Relaxed structures from a DFT study of P on O's site in GeO2 (P3121)

They can include metastable forms and reference structures, such as a clean host or a free molecule. Learned potentials proposed many of the starting structures, and made any amorphous part.

A periodic cell (Ge54O107P, charge +1), relaxed in r2SCAN:
162
Lattice="7.4813 -4.3193 -11.3487 0 8.6387 -11.3487 7.4813 4.3193 11.3487" pbc="T T T"
O 8.153 5.62 -18.359
O 8.068 2.532 -17.478
Ge 6.387 2.316 -17.006
O 5.767 3.917 -16.622
O 3.935 5.801 -15.766
O 6.164 1.328 -15.558
O 8.678 5.624 -15.609
Ge 9.702 4.266 -15.153
Ge 4.8 4.362 -15.22
Ge 7.184 -0.016 -15.044
O 8.66 2.931 -14.669
O 6.187 7.294 -14.725
O 11.152 7.265 -14.661
O 5.777 4.702 -13.789
O 10.689 4.625 -13.738
O 8.2 0.351 -13.643
Ge 11.34 6.191 -13.271
Ge 6.375 6.281 -13.289
Ge 8.855 1.935 -13.225
O 5.552 1.766 -12.753
O 3.071 6.018 -12.809
O 8.031 6.028 -12.765
O 10.545 6.904 -11.859
O 5.531 7.024 -11.917
O 8.049 2.694 -11.847
Ge 6.363 2.519 -11.375
Ge 3.87 6.748 -11.418
Ge 8.865 6.705 -11.368
Ge 11.355 2.397 -11.346
Ge 8.688 -1.888 -11.241
O 13.099 8.141 -11.074
O 10.74 3.974 -10.867
O 5.676 4.085 -10.94
O 3.143 8.305 -10.934
O 8.233 8.28 -10.891
O 7.918 -0.443 -10.658
O 13.669 5.639 -9.966
O 8.674 5.661 -9.957
O 3.688 5.766 -9.962
O 11.15 1.346 -9.938
O 6.166 1.584 -9.894
O 8.527 -3.07 -9.782
Ge 12.209 8.43 -9.579
Ge 9.725 4.338 -9.469
Ge 4.712 4.403 -9.49
Ge 7.229 8.638 -9.481
Ge 2.295 8.548 -9.424
Ge 7.013 0.19 -9.221
O 8.674 3.024 -8.967
O 3.63 3.107 -8.976
O 6.186 7.312 -8.986
O 11.158 7.193 -8.938
O 1.208 7.279 -8.917
Ge 7.095 -2.895 -8.402
O 13.542 8.619 -8.397
P 5.423 -1.28 -8.347
O 5.746 4.702 -8.088
O 3.344 8.99 -8.103
O 8.241 8.998 -8.076
O 8.29 0.446 -8.028
O 10.718 4.619 -8.032
Ge 3.831 2.058 -7.574
Ge 6.387 6.261 -7.579
Ge 8.907 2.016 -7.539
Ge 1.404 6.175 -7.534
Ge 11.375 6.163 -7.519
O 5.512 1.77 -7.109
O 3.09 5.98 -7.084
O 8.06 6.016 -7.096
O 10.568 1.732 -7.047
O 13.045 5.901 -7.038
O 5.42 -1.258 -6.709
O 10.527 -1.723 -6.188
O 8.037 2.686 -6.151
O 5.565 6.934 -6.166
O 13.062 2.614 -6.113
O 3.012 2.681 -6.142
O 10.556 6.918 -6.149
Ge 3.909 -1.777 -5.814
Ge 8.863 -2.038 -5.713
Ge 6.36 2.42 -5.692
Ge 3.896 6.68 -5.669
Ge 8.87 6.707 -5.686
Ge 1.342 2.4 -5.646
Ge 11.382 2.402 -5.633
O 8.151 -0.479 -5.318
O 3.251 -0.269 -5.207
O 5.66 3.939 -5.16
O 10.749 3.971 -5.16
O 3.229 8.247 -5.216
O 8.234 8.277 -5.208
O 0.69 3.946 -5.119
O 6.189 1.311 -4.332
O 11.157 1.319 -4.255
O 3.67 5.653 -4.252
O 8.665 5.662 -4.279
O 6.173 9.949 -4.282
O 1.162 1.337 -4.247
Ge 7.234 -0.026 -3.875
Ge 2.218 0.009 -3.791
Ge 12.184 -0.033 -3.792
Ge 9.721 4.352 -3.773
Ge 7.212 8.612 -3.805
Ge 4.676 4.304 -3.737
O 8.696 11.589 -3.357
O 8.676 3.021 -3.295
O 6.17 7.284 -3.313
O 11.17 7.423 -3.325
O 3.579 3.034 -3.19
O 13.603 2.997 -3.177
O 8.237 0.352 -2.474
O 13.21 0.32 -2.399
O 5.725 4.665 -2.364
O 10.747 4.762 -2.398
O 8.24 8.97 -2.411
O 3.165 0.378 -2.347
Ge 8.823 1.919 -1.931
Ge 6.359 6.24 -1.9
Ge 11.371 6.34 -1.935
Ge 8.873 10.54 -1.947
Ge 13.761 1.879 -1.822
Ge 3.735 1.953 -1.802
O 5.536 10.186 -1.476
O 10.488 1.664 -1.414
O 3.04 5.994 -1.379
O 8.038 6.005 -1.421
O 0.461 1.639 -1.266
O 5.412 1.709 -1.343
O 7.986 2.585 -0.527
O 5.547 6.938 -0.494
O 10.534 6.98 -0.515
O 8.035 11.22 -0.546
O 12.963 2.472 -0.354
O 2.891 2.589 -0.357
Ge 6.36 10.907 -0.098
Ge 11.255 2.262 0.049
Ge 6.322 2.391 0.006
Ge 8.862 6.725 -0.038
O 10.696 3.857 0.534
O 5.712 3.963 0.501
O 8.211 8.28 0.466
O 11.099 1.112 1.383
O 6.171 1.329 1.409
O 8.677 5.677 1.377
Ge 4.709 4.34 1.905
Ge 9.685 4.342 1.896
Ge 7.214 8.613 1.884
O 3.669 2.996 2.386
O 8.643 3.021 2.402
O 6.165 7.296 2.394
O 5.72 4.684 3.311
O 10.73 4.781 3.265
O 8.24 8.953 3.284
Ge 3.918 1.939 3.776
Ge 8.838 1.93 3.775
Ge 6.36 6.248 3.805
O 10.53 1.73 4.234
O 5.584 1.701 4.262
O 8.04 6.013 4.284
O 8.056 2.621 5.196
Ge 6.382 2.384 5.685
O 5.723 3.943 6.157

A periodic cell (Ge54O107P, charge +3), relaxed in r2SCAN:
162
Lattice="7.4813 -4.3193 -11.3487 0 8.6387 -11.3487 7.4813 4.3193 11.3487" pbc="T T T"
O 6.529 4.165 -19.531
O 8.674 5.591 -18.238
O 8.114 2.56 -17.485
Ge 6.429 2.326 -17.051
O 5.78 3.915 -16.64
O 3.858 5.708 -15.782
O 6.206 1.316 -15.616
O 8.846 5.66 -15.477
Ge 4.772 4.297 -15.257
Ge 7.256 -0.022 -15.154
Ge 9.798 4.227 -15.074
O 6.264 7.153 -14.843
O 11.129 7.293 -14.666
O 8.672 2.955 -14.619
O 5.702 4.63 -13.793
O 8.149 0.322 -13.663
O 10.822 4.615 -13.69
Ge 6.384 6.2 -13.353
Ge 8.819 1.893 -13.219
Ge 11.321 6.245 -13.244
O 3.017 6.012 -12.81
O 8.021 5.958 -12.765
O 5.417 1.722 -12.722
O 7.82 -2.756 -12.499
O 5.543 7.012 -12.026
O 10.488 6.962 -11.863
O 7.975 2.585 -11.822
Ge 3.899 6.75 -11.483
Ge 6.284 2.513 -11.39
Ge 8.805 6.751 -11.395
Ge 13.834 6.828 -11.42
Ge 11.296 2.444 -11.346
Ge 8.675 -1.946 -11.208
O 3.276 8.35 -10.982
O 8.154 8.332 -10.953
O 10.641 4.014 -10.899
O 5.652 4.088 -10.948
O 13.155 8.411 -10.929
O 7.773 -0.58 -10.615
O 3.735 5.831 -9.978
O 11.088 1.424 -9.913
O 5.99 1.538 -9.934
O 8.645 5.766 -9.935
O 13.67 5.876 -9.929
O 8.744 -3.071 -9.699
Ge 9.675 4.416 -9.479
Ge 4.722 4.455 -9.477
Ge 7.177 8.681 -9.517
Ge 2.575 8.543 -9.401
Ge 6.905 0.216 -9.281
Ge 12.62 8.611 -9.275
O 3.643 3.15 -8.983
O 6.194 7.324 -8.991
O 8.635 3.099 -8.943
O 1.414 7.355 -8.88
O 11.27 7.652 -8.761
P 5.768 -1.593 -8.273
Ge 7.568 -3.032 -8.199
O 8.145 0.477 -8.064
O 5.789 4.725 -8.099
O 10.741 4.827 -8.136
O 3.633 9.016 -8.103
O 8.216 9.06 -8.138
Ge 3.874 2.043 -7.628
Ge 8.847 2.031 -7.561
Ge 6.425 6.286 -7.579
Ge 1.482 6.207 -7.523
Ge 11.38 6.339 -7.538
O 5.554 1.741 -7.155
O 10.515 1.752 -7.088
O 3.156 5.959 -7.062
O 8.088 6.026 -7.05
O 13.037 5.966 -7.08
O 5.357 -1.478 -6.786
O 3.073 2.618 -6.172
O 13.027 2.699 -6.183
O 5.615 6.945 -6.153
O 10.838 -1.674 -6.066
O 8.026 2.673 -6.135
O 10.563 6.977 -6.116
Ge 3.806 -1.873 -5.823
Ge 1.388 2.406 -5.707
Ge 6.343 2.381 -5.695
Ge 11.378 2.386 -5.683
Ge 3.951 6.681 -5.651
Ge 8.882 6.752 -5.652
Ge 9.194 -2.001 -5.537
O 8.301 -0.499 -5.315
O 3.32 -0.316 -5.205
O 0.823 3.991 -5.188
O 3.267 8.236 -5.181
O 8.238 8.309 -5.168
O 5.657 3.892 -5.137
O 10.756 3.951 -5.115
O 6.191 1.201 -4.392
O 1.184 1.322 -4.326
O 11.154 1.32 -4.295
O 6.187 10 -4.302
O 3.692 5.661 -4.235
O 8.744 5.724 -4.201
Ge 7.263 -0.108 -3.93
Ge 2.218 -0.008 -3.838
Ge 12.187 -0.019 -3.788
Ge 9.627 4.274 -3.825
Ge 7.185 8.645 -3.786
Ge 4.663 4.287 -3.729
O 13.759 2.882 -3.421
O 11.145 7.314 -3.401
O 8.688 11.577 -3.399
O 8.515 3.031 -3.325
O 6.144 7.306 -3.32
O 3.538 3.032 -3.209
O 8.189 0.31 -2.475
O 3.101 0.378 -2.357
O 5.706 4.668 -2.358
O 8.175 9.017 -2.368
O 13.081 0.388 -2.316
O 10.703 4.666 -2.291
Ge 8.639 1.914 -1.948
Ge 13.765 1.95 -1.926
Ge 6.293 6.263 -1.9
Ge 11.275 6.424 -1.902
Ge 8.819 10.593 -1.932
Ge 3.683 1.95 -1.824
O 10.345 1.902 -1.461
O 5.355 1.721 -1.354
O 2.996 5.973 -1.352
O 7.968 6.038 -1.385
O 5.531 10.405 -1.426
Ge 11.153 3.362 -0.956
O 12.839 2.957 -0.787
O 7.866 2.654 -0.56
O 10.4 7.096 -0.554
O 8.028 11.374 -0.555
O 5.484 6.982 -0.504
O 2.835 2.618 -0.388
Ge 6.212 2.438 0.008
Ge 8.732 6.838 -0.015
O 8.11 8.411 0.442
O 5.614 4.015 0.488
O 10.741 4.228 0.477
O 6.1 1.37 1.408
O 8.605 5.799 1.415
Ge 4.66 4.424 1.918
Ge 9.651 4.461 1.854
Ge 7.152 8.784 1.883
O 12.349 1.842 2.158
O 8.71 3.043 2.28
O 6.117 7.449 2.368
O 3.656 3.068 2.453
O 10.779 4.769 3.184
O 8.244 9.039 3.248
O 5.724 4.793 3.274
Ge 8.797 1.995 3.707
Ge 6.365 6.362 3.741
Ge 4.085 2.001 3.795
O 10.473 1.69 4.181
O 5.775 1.857 4.215
O 8.041 6.091 4.218
O 8.145 2.729 5.175
Ge 6.481 2.479 5.715
O 5.837 4.028 6.236

A periodic cell (Ge54O107P, atomic moments summing to 0.5 μB), relaxed in r2SCAN:
162
Lattice="7.4813 -4.3193 -11.3487 0 8.6387 -11.3487 7.4813 4.3193 11.3487" pbc="T T T"
O 8.018 5.911 -18.383
O 8.027 2.631 -17.512
Ge 6.361 2.372 -17.007
O 5.715 3.93 -16.51
O 6.174 1.331 -15.591
O 8.683 5.676 -15.591
Ge 7.22 0.005 -15.104
Ge 4.707 4.302 -15.109
Ge 9.724 4.333 -15.143
O 8.7 2.978 -14.696
O 6.123 7.336 -14.605
O 11.17 7.305 -14.636
O 8.24 0.389 -13.715
O 5.725 4.7 -13.722
O 10.73 4.677 -13.732
Ge 8.886 1.963 -13.263
Ge 11.354 6.246 -13.235
Ge 6.339 6.272 -13.213
O 5.57 1.731 -12.714
O 3.056 6.046 -12.738
O 8.014 6.024 -12.736
O 8.079 2.774 -11.918
O 10.528 6.936 -11.836
O 5.528 6.991 -11.817
Ge 6.414 2.558 -11.395
Ge 8.875 -1.856 -11.347
Ge 8.855 6.704 -11.341
Ge 3.851 6.769 -11.335
O 8.286 -0.257 -10.904
O 10.759 3.976 -10.863
O 5.701 4.102 -10.933
O 3.202 8.336 -10.865
O 8.234 8.276 -10.854
O 13.216 8.264 -10.841
O 8.659 -2.899 -9.93
O 11.185 1.349 -9.946
O 6.371 1.616 -9.919
O 8.676 5.638 -9.942
O 3.661 5.72 -9.923
O 13.663 5.656 -9.943
Ge 7.278 0.145 -9.495
Ge 9.744 4.323 -9.46
Ge 4.726 4.388 -9.483
Ge 2.2 8.701 -9.454
Ge 7.233 8.653 -9.452
Ge 12.181 8.551 -9.437
P 5.509 -1.111 -9.001
O 3.697 3.042 -8.999
O 8.727 2.98 -8.98
O 11.144 7.213 -8.969
O 6.191 7.324 -8.958
O 1.167 7.36 -8.969
O 8.314 0.381 -8.072
O 5.744 4.703 -8.074
O 3.229 9.032 -8.059
O 10.727 4.64 -8.025
O 13.193 8.836 -8.008
O 8.243 9.013 -8.045
Ge 3.858 2 -7.586
Ge 8.912 1.95 -7.557
Ge 1.373 6.29 -7.576
Ge 6.381 6.263 -7.561
Ge 6.315 -2.528 -7.467
Ge 11.361 6.203 -7.534
O 5.521 1.695 -7.084
O 3.046 6.046 -7.084
O 8.05 6.015 -7.065
O 10.577 1.704 -7.048
O 13.031 5.955 -7.043
O 10.508 -1.677 -6.167
O 8.045 2.629 -6.174
O 3.048 2.676 -6.172
O 5.553 6.952 -6.162
O 13.057 2.638 -6.14
O 10.545 6.933 -6.148
O 5.574 -1.942 -5.947
Ge 8.838 -1.946 -5.678
Ge 1.381 2.412 -5.673
Ge 6.369 2.39 -5.694
Ge 3.875 6.726 -5.682
Ge 8.87 6.705 -5.661
Ge 3.855 -1.982 -5.597
Ge 11.385 2.401 -5.645
O 3.265 -0.382 -5.158
O 8.173 -0.383 -5.213
O 0.735 3.968 -5.169
O 5.739 3.96 -5.207
O 10.738 3.966 -5.166
O 3.255 8.301 -5.199
O 8.236 8.276 -5.184
O 1.202 1.347 -4.276
O 6.165 1.338 -4.291
O 3.691 5.662 -4.284
O 8.68 5.65 -4.257
O 6.184 9.975 -4.267
O 11.182 1.342 -4.247
O 11.061 9.896 -4.228
Ge 2.235 0.015 -3.777
Ge 7.183 -0.011 -3.798
Ge 12.212 -0.001 -3.767
Ge 4.731 4.327 -3.802
Ge 9.727 4.324 -3.762
Ge 7.228 8.645 -3.782
O 3.688 2.999 -3.307
O 8.671 2.996 -3.299
O 13.65 3.004 -3.254
O 6.183 7.314 -3.301
O 11.165 7.277 -3.271
O 8.668 11.646 -3.292
O 3.231 0.386 -2.369
O 8.209 0.357 -2.408
O 13.232 0.358 -2.369
O 5.741 4.685 -2.397
O 10.747 4.668 -2.359
O 8.238 9.012 -2.379
Ge 8.84 1.919 -1.911
Ge 13.838 1.931 -1.865
Ge 3.876 1.952 -1.896
Ge 11.373 6.237 -1.864
Ge 6.371 6.252 -1.903
Ge 8.868 10.582 -1.895
O 0.551 1.737 -1.373
O 5.546 1.703 -1.405
O 10.511 1.657 -1.425
O 3.07 6.026 -1.407
O 8.048 6.023 -1.419
O 5.549 10.331 -1.402
O 8.037 2.614 -0.498
O 12.973 2.574 -0.459
O 3.067 2.662 -0.496
O 5.565 6.946 -0.494
O 10.538 6.928 -0.468
O 8.043 11.271 -0.493
Ge 11.286 2.313 0.014
Ge 6.365 2.391 0
Ge 3.889 6.72 -0.003
Ge 8.853 6.723 -0.013
Ge 6.373 11.025 -0.003
O 10.619 3.889 0.46
O 5.746 3.963 0.489
O 8.231 8.293 0.481
O 11.069 1.177 1.361
O 6.185 1.34 1.407
O 8.632 5.67 1.388
Ge 4.74 4.335 1.893
Ge 9.661 4.335 1.879
Ge 7.229 8.65 1.894
O 3.695 3.009 2.383
O 8.649 2.999 2.402
O 6.184 7.324 2.388
O 5.75 4.699 3.297
O 10.661 4.766 3.274
O 8.246 9.03 3.284
Ge 8.866 1.942 3.8
Ge 3.867 1.955 3.789
Ge 6.374 6.268 3.791
O 5.54 1.709 4.281
O 10.552 1.742 4.277
O 8.05 6.034 4.272
O 8.044 2.629 5.203
Ge 6.367 2.395 5.682
O 5.735 3.962 6.173

A periodic cell (Ge54O107P, charge +2, atomic moments summing to 0.6 μB), relaxed in r2SCAN:
162
Lattice="7.4813 -4.3193 -11.3487 0 8.6387 -11.3487 7.4813 4.3193 11.3487" pbc="T T T"
O 5.965 5.041 -19.752
O 8.194 5.814 -18.437
O 8.081 2.607 -17.449
Ge 6.395 2.409 -16.989
O 5.74 3.99 -16.577
O 6.151 1.384 -15.569
O 8.673 5.638 -15.634
O 3.819 5.759 -15.632
Ge 4.774 4.343 -15.15
Ge 7.178 0.044 -15.071
Ge 9.711 4.308 -15.124
O 6.183 7.299 -14.69
O 8.662 2.987 -14.616
O 11.154 7.31 -14.634
O 8.22 0.366 -13.683
O 5.766 4.688 -13.736
O 10.717 4.676 -13.723
Ge 6.395 6.263 -13.269
Ge 8.866 1.94 -13.209
Ge 11.361 6.24 -13.243
O 3.056 6.019 -12.8
O 8.065 6.036 -12.773
O 5.539 1.681 -12.724
O 5.556 6.96 -11.873
O 8.045 2.605 -11.793
O 10.562 6.951 -11.832
Ge 8.859 -1.888 -11.373
Ge 3.88 6.716 -11.411
Ge 8.88 6.729 -11.367
Ge 6.375 2.339 -11.314
Ge 11.358 2.41 -11.337
O 13.211 8.265 -10.965
O 10.73 3.982 -10.86
O 3.206 8.279 -10.908
O 8.214 8.291 -10.899
O 8.211 -0.362 -10.828
O 5.739 3.915 -10.841
O 3.689 5.691 -9.983
O 8.654 -3.021 -9.887
O 6.171 1.253 -9.919
O 11.163 1.351 -9.934
O 8.697 5.704 -9.942
O 13.661 5.686 -9.917
Ge 4.737 4.375 -9.474
Ge 9.735 4.37 -9.454
Ge 7.193 8.619 -9.5
Ge 12.26 8.688 -9.546
Ge 7.206 -0.082 -9.358
Ge 2.322 8.556 -9.426
O 6.162 7.292 -8.987
O 3.643 3.069 -8.947
O 8.679 3.054 -8.949
O 1.18 7.346 -8.894
O 11.259 7.426 -8.879
Ge 7.312 -2.458 -8.561
P 4.759 -0.743 -8.149
O 3.444 0.419 -8.111
O 10.767 4.742 -8.069
O 3.341 9.009 -8.081
O 8.203 8.991 -8.093
O 8.261 0.414 -8.026
O 5.711 4.705 -8.042
Ge 8.893 1.991 -7.561
Ge 6.376 6.269 -7.558
Ge 3.883 2.163 -7.479
Ge 1.391 6.238 -7.516
Ge 11.403 6.29 -7.536
O 10.567 1.745 -7.08
O 5.537 1.806 -7.051
O 3.081 6.028 -7.081
O 8.051 6.031 -7.081
O 13.083 6.058 -7.067
O 5.1 -1.106 -6.653
O 10.579 -1.683 -6.153
O 5.563 6.964 -6.154
O 2.988 2.649 -6.075
O 13.057 2.625 -6.132
O 8.076 2.667 -6.144
O 10.551 6.967 -6.147
Ge 8.901 -1.979 -5.701
Ge 3.718 -1.829 -5.66
Ge 11.372 2.416 -5.657
Ge 3.891 6.72 -5.663
Ge 8.872 6.73 -5.679
Ge 1.289 2.423 -5.618
Ge 6.417 2.439 -5.632
O 8.142 -0.444 -5.295
O 3.051 -0.29 -5.167
O 0.683 4.001 -5.15
O 5.717 3.974 -5.155
O 10.747 3.987 -5.171
O 3.238 8.28 -5.186
O 8.232 8.299 -5.19
O 6.189 1.315 -4.296
O 11.144 1.346 -4.272
O 3.675 5.662 -4.264
O 8.679 5.687 -4.268
O 1.082 1.404 -4.189
O 6.151 9.95 -4.242
Ge 7.24 -0.023 -3.837
Ge 12.177 0.015 -3.772
Ge 9.72 4.356 -3.781
Ge 7.211 8.621 -3.782
Ge 2.107 0.055 -3.71
Ge 4.712 4.343 -3.745
O 3.658 3.016 -3.255
O 8.643 3.038 -3.314
O 6.182 7.283 -3.29
O 11.171 7.375 -3.287
O 8.605 11.632 -3.265
O 13.612 3.037 -3.221
O 3.192 0.387 -2.361
O 8.257 0.365 -2.449
O 13.199 0.382 -2.376
O 10.714 4.73 -2.369
O 8.231 8.979 -2.38
O 5.733 4.682 -2.347
Ge 3.873 1.936 -1.882
Ge 8.827 1.949 -1.942
Ge 13.82 1.937 -1.861
Ge 6.368 6.253 -1.867
Ge 11.364 6.296 -1.895
Ge 8.842 10.55 -1.886
O 10.518 1.738 -1.483
O 5.544 1.696 -1.403
O 3.059 6.011 -1.382
O 8.041 6.01 -1.359
O 5.556 10.289 -1.418
O 0.529 1.656 -1.345
O 8.044 2.611 -0.496
O 5.554 6.955 -0.469
O 10.546 6.977 -0.479
O 8.055 11.23 -0.461
O 3.064 2.576 -0.43
O 13.021 2.572 -0.4
Ge 6.363 2.397 -0.002
Ge 11.302 2.363 -0.049
Ge 8.87 6.771 -0.006
Ge 6.367 10.993 -0.022
O 10.74 3.95 0.516
O 5.743 3.964 0.498
O 8.226 8.318 0.507
O 11.091 1.286 1.328
O 6.17 1.339 1.399
O 8.727 5.739 1.455
Ge 9.65 4.324 1.832
Ge 4.725 4.341 1.895
Ge 7.21 8.663 1.915
O 3.677 3.01 2.392
O 6.184 7.318 2.393
O 8.641 3.068 2.47
O 5.75 4.689 3.292
O 8.243 9.005 3.309
Ge 8.766 1.905 3.812
Ge 3.924 1.956 3.786
Ge 6.366 6.258 3.793
O 5.588 1.709 4.28
O 10.454 1.716 4.29
O 8.05 6.025 4.29
O 8.018 2.615 5.232
Ge 6.342 2.389 5.727
O 5.722 3.965 6.186

A periodic cell (Ge54O107P, charge +5), relaxed in r2SCAN:
162
Lattice="7.4813 -4.3193 -11.3487 0 8.6387 -11.3487 7.4813 4.3193 11.3487" pbc="T T T"
O 7.876 5.628 -18.207
Ge 6.23 5.174 -17.917
O 7.725 2.798 -17.839
O 5.62 3.875 -16.747
O 6.152 1.359 -15.619
O 8.704 5.719 -15.492
Ge 4.579 4.274 -15.184
Ge 7.245 0.023 -15.136
Ge 9.707 4.304 -15.052
O 6.262 7.14 -14.77
O 8.625 2.998 -14.607
O 11.217 7.365 -14.506
O 5.708 4.625 -13.91
O 8.169 0.391 -13.695
O 10.768 4.653 -13.699
Ge 6.399 6.155 -13.29
Ge 8.861 1.934 -13.209
Ge 11.378 6.215 -13.177
O 3.078 6.065 -12.883
O 8.041 5.817 -12.762
O 5.471 1.649 -12.737
O 5.558 6.895 -11.939
O 8.001 2.632 -11.823
O 10.531 6.781 -11.704
Ge 6.301 2.413 -11.368
Ge 3.867 6.732 -11.441
Ge 8.828 6.4 -11.278
O 3.276 8.319 -10.965
O 5.64 3.982 -10.945
O 13.115 8.181 -10.864
O 8.632 -0.062 -10.848
O 10.681 3.825 -10.845
O 8.259 8.011 -10.843
O 6.329 1.309 -9.985
O 11.258 1.28 -9.962
O 3.621 5.691 -10.031
O 13.649 5.721 -9.95
O 8.781 -2.833 -9.897
O 8.537 5.281 -9.94
Ge 11.84 8.085 -9.714
Ge 2.284 8.702 -9.556
Ge 7.998 0.915 -9.537
Ge 9.566 3.91 -9.484
Ge 4.637 4.347 -9.523
Ge 7.196 8.493 -9.523
O 3.627 2.962 -9.097
O 1.173 7.403 -9.103
O 8.736 2.44 -8.985
O 10.879 6.896 -8.956
O 6.172 7.187 -8.979
O 8.256 8.976 -8.163
O 5.584 4.635 -8.059
O 3.288 8.952 -8.111
O 12.717 9.195 -8.097
O 8.115 0.016 -8.003
O 10.453 4.282 -7.98
Ge 1.32 6.332 -7.716
Ge 3.794 1.982 -7.64
Ge 11.093 5.832 -7.519
Ge 6.265 6.173 -7.538
O 12.823 5.788 -7.159
O 5.447 1.672 -7.113
O 2.91 6.045 -7.064
O 7.91 5.87 -6.973
Ge 8.739 0.944 -6.655
O 10.451 1.257 -6.697
O 10.452 -1.725 -6.316
O 12.935 2.652 -6.265
O 3.029 2.703 -6.219
O 10.431 6.754 -6.181
O 5.439 6.977 -6.202
O 5.422 -1.975 -6.071
O 7.933 2.356 -6.019
Ge 13.741 6.435 -5.825
Ge 8.896 -2.123 -5.683
Ge 6.19 2.347 -5.672
Ge 1.353 2.502 -5.734
Ge 3.776 6.743 -5.695
Ge 3.713 -1.913 -5.607
Ge 11.386 2.262 -5.565
Ge 8.755 6.619 -5.623
O 8.241 -0.416 -5.343
O 3.171 -0.333 -5.216
O 5.712 3.951 -5.182
O 0.719 4.083 -5.247
O 8.218 8.229 -5.199
O 3.078 8.298 -5.216
O 10.717 3.854 -5.129
O 10.895 9.752 -4.455
O 6.01 1.162 -4.344
O 1.151 1.449 -4.318
O 3.623 5.686 -4.288
O 6.202 9.994 -4.275
O 8.72 5.618 -4.151
O 11.339 1.388 -4.037
Ge 7.15 -0.051 -3.838
Ge 2.149 0.111 -3.796
Ge 9.651 4.193 -3.786
Ge 4.662 4.353 -3.802
Ge 7.213 8.638 -3.798
Ge 12.346 -0.005 -3.627
O 13.714 2.972 -3.371
O 11.185 7.133 -3.438
O 6.174 7.296 -3.353
O 8.581 2.926 -3.266
O 3.659 2.984 -3.342
O 8.286 0.233 -2.53
O 3.208 0.39 -2.427
O 5.701 4.672 -2.413
O 8.258 9.027 -2.426
O 13.4 0.395 -2.262
O 10.759 4.554 -2.27
Ge 6.359 6.232 -1.957
Ge 8.869 10.615 -1.979
Ge 8.784 1.8 -1.912
Ge 3.893 1.939 -1.935
Ge 13.943 2.032 -1.884
Ge 11.313 6.291 -1.887
O 5.578 1.641 -1.493
O 8.045 6.018 -1.477
O 10.486 1.779 -1.416
O 3.057 5.978 -1.427
O 5.592 10.292 -1.429
O 0.602 1.917 -1.257
Ge 11.252 3.258 -0.894
O 12.942 2.9 -0.684
O 10.443 7.047 -0.585
O 8.081 11.339 -0.562
O 8.032 2.434 -0.474
O 3.195 2.645 -0.482
O 5.582 6.941 -0.538
Ge 8.76 6.808 -0.078
Ge 6.448 10.983 -0.065
Ge 6.332 2.282 -0.03
Ge 3.931 6.633 -0.035
Ge 1.534 2.588 0.092
O 8.151 8.371 0.425
O 5.838 3.886 0.475
O 10.764 4.158 0.503
O 8.547 5.753 1.329
O 6.161 1.193 1.354
O 11.064 1.085 1.658
Ge 9.607 4.458 1.814
Ge 4.814 4.267 1.856
Ge 7.155 8.649 1.862
O 8.671 3.008 2.207
O 3.747 2.953 2.331
O 6.113 7.322 2.331
P 11.797 1.934 2.779
O 5.8 4.65 3.276
O 10.574 4.738 3.258
O 8.154 9.064 3.256
Ge 8.677 1.969 3.608
Ge 3.933 1.877 3.706
Ge 6.34 6.26 3.727
O 10.544 1.837 4.067
O 8.017 6.106 4.228
O 5.589 1.734 4.274
O 8.083 2.599 5.126
Ge 6.389 2.421 5.691
O 5.77 3.976 6.23
O 8.647 3.03 7.961
